Relaxed structures: Sc3Ti2TaN6

One point defect at a time was put into Sc3Ti2TaN6: Sc vacancy (site 2 of 2); Ti vacancy; Sc-on-Ti antisite. The perfect cell has 36 atoms. Its lattice was held, and the atoms relaxed.

Sc3Ti2TaN6 (C2/m), relaxed in r2SCAN:
{"group": "C2/m", "cell": {"a": 5.343, "b": 9.257, "c": 5.39, "beta": 109.23}, "sites": [["N", "4i", 0.246, 0, 0.7384], ["N", "8j", 0.2461, 0.3332, 0.7379], ["Sc", "2a", 0, 0, 0], ["Sc", "4g", 0, 0.3317, 0], ["Ta", "2d", 0, 0.5, 0.5], ["Ti", "4h", 0, 0.1668, 0.5]]}

A neutral Sc vacancy (site 2 of 2) in Sc3Ti2TaN6 (C2/m), 36-atom cell, relaxed in r2SCAN:
35
Lattice="0.8914 -4.6286 5.0906 0.8914 4.6286 5.0906 -7.1225 0 5.0831" pbc="T T T"
N -1.783 0.002 1.336
Ti -0.89 1.512 2.544
N 0.003 0.002 3.752
Sc -1.835 -3.045 5.119
Sc 0.887 -1.555 5.072
Sc -1.827 -0.023 5.118
Sc -4.451 1.517 5.086
Sc -1.776 3.074 5.107
N -0.895 -1.543 6.432
N -6.23 1.533 6.406
N -0.884 1.537 6.418
N -3.568 3.089 6.425
N -3.53 -3.131 6.492
N -6.295 -1.541 6.466
N -3.533 0.051 6.488
Ti -5.31 -3.041 7.563
Ti -2.719 -1.548 7.607
Ta -5.306 -0.055 7.55
Ta 0.001 0.019 7.635
Ti 0.001 3.079 7.635
Ti -2.701 1.588 7.699
Ti -5.292 3.08 7.655
Ta -2.705 4.573 7.711
N -4.444 -1.54 8.837
N 0.897 -1.543 8.838
N -4.481 1.497 8.77
N -1.716 3.088 8.796
N -1.781 -3.096 8.855
N -1.776 0.008 8.859
N 0.887 1.537 8.851
Sc -6.176 1.584 10.143
Sc -6.184 4.606 10.144
Sc -3.56 0.067 10.176
N -5.344 0.008 11.493
N -3.587 0.051 13.864

A neutral Sc vacancy (site 2 of 2) in Sc3Ti2TaN6 (C2/m), 36-atom cell, relaxed in PBEsol:
35
Lattice="0.8855 -4.5979 5.0582 0.8855 4.5979 5.0582 -7.0757 0 5.0508" pbc="T T T"
N -1.768 0.002 1.326
Ti -0.884 1.508 2.528
N -0.001 0.002 3.729
Sc 0.883 -1.544 5.043
Sc -1.82 -3.027 5.083
Sc -1.811 -0.022 5.082
Sc -4.422 1.505 5.053
Sc -1.766 3.054 5.071
N -3.513 -3.1 6.444
N -6.247 -1.535 6.418
N -0.892 -1.538 6.389
N -3.508 0.044 6.44
N -6.191 1.528 6.366
N -0.882 1.533 6.376
N -3.547 3.064 6.382
Ti -5.281 -3.023 7.52
Ta -5.277 -0.05 7.509
Ti -2.697 -1.537 7.56
Ta 0.001 0.015 7.586
Ti -2.677 1.575 7.645
Ti -5.262 3.061 7.605
Ti 0.001 3.057 7.586
Ta -2.681 4.547 7.656
N -4.445 1.498 8.72
N -1.712 3.063 8.747
N -1.768 -3.07 8.798
N -4.412 -1.534 8.782
N 0.895 -1.538 8.783
N -1.771 0.008 8.802
N 0.884 1.533 8.796
Sc -3.536 0.063 10.111
Sc -6.139 1.57 10.081
Sc -6.147 4.576 10.083
N -5.302 0.008 11.421
N -3.565 0.044 13.782

A neutral Ti vacancy in Sc3Ti2TaN6 (C2/m), 36-atom cell, relaxed in r2SCAN:
35
Lattice="0.8914 -4.6286 5.0906 0.8914 4.6286 5.0906 -7.1225 0 5.0831" pbc="T T T"
N -1.779 0.003 1.343
N 0 -0.003 3.746
Sc -1.78 -3.073 5.088
Sc -1.78 -0.01 5.088
Sc -4.459 -1.593 5.169
N -3.451 -3.093 6.415
N -0.881 -1.544 6.431
N -6.292 -1.44 6.375
N -3.56 -0.003 6.43
N -6.234 1.539 6.417
N -0.885 1.544 6.416
N -3.564 3.089 6.432
Ti 0.013 -3.089 7.599
Ta -5.341 -0.07 7.63
Ta 0.079 0.033 7.604
Ti 0.065 3.064 7.606
Ta -2.748 -4.596 7.663
Ti -2.733 -1.565 7.661
Ti -2.682 1.539 7.668
N 0.896 -1.54 8.835
N -1.781 0.003 8.833
N -4.448 1.539 8.842
N -1.787 3.084 8.836
N -1.783 -3.084 8.851
N -4.39 -1.44 8.884
N 0.783 1.535 8.852
N -4.379 4.531 8.891
Sc -6.223 -1.593 10.09
Sc -3.581 -3.067 10.162
Sc -0.889 -1.542 10.179
Sc -6.21 1.562 10.187
Sc -3.577 0.036 10.258
N -5.412 -0.098 11.459
Ti -4.45 -1.495 12.72
Sc -5.322 0.036 15.182

A neutral Ti vacancy in Sc3Ti2TaN6 (C2/m), 36-atom cell, relaxed in PBEsol:
35
Lattice="0.8855 -4.5979 5.0582 0.8855 4.5979 5.0582 -7.0757 0 5.0508" pbc="T T T"
N -1.764 0.003 1.333
N -0.005 -0.002 3.725
Sc -1.768 -3.052 5.056
Sc -4.43 -1.58 5.132
Sc -1.768 -0.009 5.056
N -6.251 -1.441 6.338
N -3.437 -3.066 6.375
N -0.878 -1.537 6.389
N -3.532 -0.002 6.387
N -6.194 1.532 6.376
N -0.884 1.539 6.375
N -3.543 3.062 6.388
Ta -2.721 -4.569 7.611
Ti 0.012 -3.067 7.554
Ti -2.711 -1.554 7.609
Ta -5.306 -0.063 7.581
Ta 0.07 0.029 7.558
Ti -2.663 1.53 7.616
Ti 0.06 3.044 7.56
N -1.767 -3.059 8.794
N 0.892 -1.536 8.781
N -4.361 -1.441 8.824
N -1.773 0.003 8.779
N -4.418 1.532 8.786
N 0.786 1.531 8.795
N -1.773 3.061 8.781
N -4.36 4.505 8.831
Sc -6.182 -1.58 10.03
Sc -3.557 -3.049 10.096
Sc -0.883 -1.532 10.114
Sc -6.17 1.548 10.125
Sc -3.55 0.034 10.188
N -5.366 -0.093 11.389
Ti -4.421 -1.486 12.639
Sc -5.291 0.034 15.09

A neutral Sc-on-Ti antisite in Sc3Ti2TaN6 (C2/m), 36-atom cell, relaxed in r2SCAN:
36
Lattice="0.8914 -4.6286 5.0906 0.8914 4.6286 5.0906 -7.1225 0 5.0831" pbc="T T T"
N -1.782 -0.002 1.326
Ta -3.547 -0.009 2.543
Ti -0.884 1.545 2.544
N -0.003 0.003 3.757
Sc -1.78 -3.072 5.088
Sc 0.882 -1.557 5.089
Sc -1.78 0.003 5.088
Sc 0.883 1.559 5.082
Sc -1.78 3.067 5.088
N -3.524 -3.09 6.414
N -6.246 -1.508 6.402
N -0.893 -1.544 6.418
N -3.557 0.003 6.419
N -6.232 1.545 6.411
N -0.895 1.543 6.423
N -3.557 3.083 6.42
Ti -2.657 -1.537 7.633
Ta -5.341 0.019 7.63
Ta -0.013 -0.009 7.633
Ti -2.676 1.545 7.632
Ti -5.341 3.065 7.63
Ti -0.011 3.091 7.633
N -1.774 -3.085 8.844
N 0.889 -1.545 8.846
N -1.778 -0.002 8.85
N -4.45 1.545 8.848
N -1.775 3.084 8.848
N -4.436 -1.508 8.857
N 0.855 1.539 8.853
N -4.425 4.599 8.86
Sc -3.552 -3.069 10.185
Sc -3.552 0.001 10.178
Sc 1.775 0.001 10.179
Sc -3.551 3.072 10.178
N -5.366 -0.03 11.489
Sc -4.45 1.541 12.72

A neutral Sc-on-Ti antisite in Sc3Ti2TaN6 (C2/m), 36-atom cell, relaxed in PBEsol:
36
Lattice="0.8855 -4.5979 5.0582 0.8855 4.5979 5.0582 -7.0757 0 5.0508" pbc="T T T"
N -1.764 -0.001 1.317
Ta -3.526 -0.007 2.528
Ti -0.88 1.534 2.527
N -0.008 0.004 3.734
Sc -1.768 -3.054 5.056
Sc 0.876 -1.546 5.055
Sc -1.768 0.002 5.056
Sc 0.878 1.547 5.05
Sc -1.768 3.05 5.056
N -3.501 -3.064 6.372
N -6.209 -1.501 6.36
N -0.889 -1.539 6.377
N -3.529 0.004 6.377
N -6.194 1.538 6.371
N -0.892 1.537 6.38
N -3.536 3.058 6.379
Ti -2.642 -1.528 7.585
Ta -5.306 0.015 7.581
Ta -0.011 -0.007 7.584
Ti -2.657 1.534 7.584
Ti -5.306 3.05 7.581
Ti -0.009 3.07 7.584
N -1.759 -3.061 8.789
N -4.403 -1.501 8.803
N 0.885 -1.54 8.79
N -1.772 -0.001 8.794
N -4.418 1.538 8.791
N 0.85 1.533 8.797
N -1.762 3.059 8.792
N -4.401 4.566 8.806
Sc -3.529 -3.051 10.119
Sc -3.529 0.002 10.115
Sc 1.763 0.002 10.112
Sc -3.527 3.052 10.115
N -5.325 -0.032 11.415
Sc -4.421 1.531 12.639
